Relaxed structures: Cu2SiSe4

In Cu2SiSe4, every Se atom was replaced by S or Te. Each began in the structure of Cu2SiSe4, and the atoms and the lattice relaxed within its symmetry.

Cu2SiSe4 (I-42m), relaxed in SOGGA (VASP):
{"group": "I-42m", "cell": {"a": 5.247, "c": 10.5}, "sites": [["Cu", "4d", 0, 0.5, 0.25], ["Se", "8i", 0.2356, 0.2356, 0.6138], ["Si", "2a", 0, 0, 0]]}

Cu2SiS4 (I-42m), relaxed in PBEsol (GPAW):
{"group": "I-42m", "cell": {"a": 5.054, "c": 10.011}, "sites": [["Cu", "4d", 0, 0.5, 0.25], ["S", "8i", 0.2466, 0.2466, 0.6148], ["Si", "2a", 0, 0, 0]]}

Cu2SiS4 (I-42m), relaxed in SOGGA (VASP):
{"group": "I-42m", "cell": {"a": 4.989, "c": 9.986}, "sites": [["Cu", "4d", 0, 0.5, 0.25], ["S", "8i", 0.2437, 0.2437, 0.6141], ["Si", "2a", 0, 0, 0]]}

Cu2SiTe4 (I-42m), relaxed in PBEsol (GPAW):
{"group": "I-42m", "cell": {"a": 5.791, "c": 10.962}, "sites": [["Cu", "4d", 0, 0.5, 0.25], ["Si", "2a", 0, 0, 0], ["Te", "8i", 0.2325, 0.2325, 0.6185]]}

Cu2SiTe4 (I-42m), relaxed in SOGGA (VASP):
{"group": "I-42m", "cell": {"a": 5.746, "c": 10.907}, "sites": [["Cu", "4d", 0, 0.5, 0.25], ["Si", "2a", 0, 0, 0], ["Te", "8i", 0.2297, 0.2297, 0.6176]]}

Cu2SiS4 (I-42m), held on the lattice of Cu2SiSe4, relaxed in r2SCAN (VASP):
{"group": "I-42m", "cell": {"a": 5.44, "c": 10.449}, "sites": [["Cu", "4d", 0, 0.5, 0.25], ["S", "8i", 0.2242, 0.2242, 0.875], ["Si", "2a", 0, 0, 0]]}

Cu2SiS4 (I-42m), held on the lattice of Cu2SiSe4, relaxed in PBEsol (GPAW):
{"group": "I-42m", "cell": {"a": 5.309, "c": 10.519}, "sites": [["Cu", "4d", 0, 0.5, 0.25], ["S", "8i", 0.232, 0.232, 0.1238], ["Si", "2a", 0, 0, 0]]}

Cu2SiS4 (I-42m), held on the lattice of Cu2SiSe4, relaxed in SOGGA (VASP):
{"group": "I-42m", "cell": {"a": 5.248, "c": 10.497}, "sites": [["Cu", "4d", 0, 0.5, 0.25], ["S", "8i", 0.2344, 0.2344, 0.1232], ["Si", "2a", 0, 0, 0]]}
